Hexagonal ScZrSnC from first principles

The starting structure is a calculated one from the Open Quantum Materials Database.

How was it computed?
r2SCAN: meta-GGA DFT (our DFT code), gave the structure
PBEsol: plane-wave DFT (our DFT code), relaxed for itself
PET-OMat-S: machine-learned potential, relaxed for itself

Computing times, on virtual CPUs of a shared AMD EPYC server
Method | k-points | One run
r2SCAN (our DFT code) | 12×12×3 | 54 s on 1 CPU
r2SCAN (VASP) | 12×12×3 | not given
PBEsol (our DFT code) | 12×12×3 | 35 s on 1 CPU
r2SCAN+SOC (our DFT code) | 12×12×3 | 2.1 min on 1 CPU
HSE06 (our DFT code) | 11×11×3 | 69 s on 6 CPUs
PET-OMat-S | n/a | under 1 s on 1 CPU
One run is the wall time to compute the 8-atom cell from scratch, at fixed geometry with those k-points, plus any analysis of its bands, orbitals and charges, which differs between methods.

The formation energy's elemental references include diamond-cubic C. The density of states is a broadened average over interpolated bands, and can be 20% or more from the value at the Fermi level itself.

Where are the atoms?
The crystal is hexagonal (P63mc). Its primitive cell in POSCAR format:
ScZrSnC
1.0
3.3742 0 0
-1.6871 2.9221 0
0 0 14.7083
C Sc Zr Sn
2 2 2 2
Direct
0 0 0.4163
0 0 0.9163
0.3333 0.6667 0.0005
0.6667 0.3333 0.5005
0.3333 0.6667 0.3337
0.6667 0.3333 0.8337
0.3333 0.6667 0.6681
0.6667 0.3333 0.1681

What does the calculation predict?
Property | r2SCAN | PBEsol | PET-OMat-S
Formation energy (eV/atom) | −0.890 | −0.844 | −0.778
Volume per atom (Å³) | 18.13 | 17.64 | 18.19
Bulk modulus (GPa) | n/a | 119 | 104
Density of states at E_F (states/eV per atom) | 0.25 | 0.27 | n/a
Shear modulus (GPa) | n/a | 82 | 67
Debye temperature from elasticity (K) | n/a | 457 | 418
Highest phonon at Γ (cm⁻¹) | n/a | 531 | 503

It has no band gap in r2SCAN, and the states at the Fermi level are mainly Zr d and Sc d. It has none in HSE06 either.

What is known of its stability?
At 0 K, PBEsol finds no imaginary vibration at the zone centre.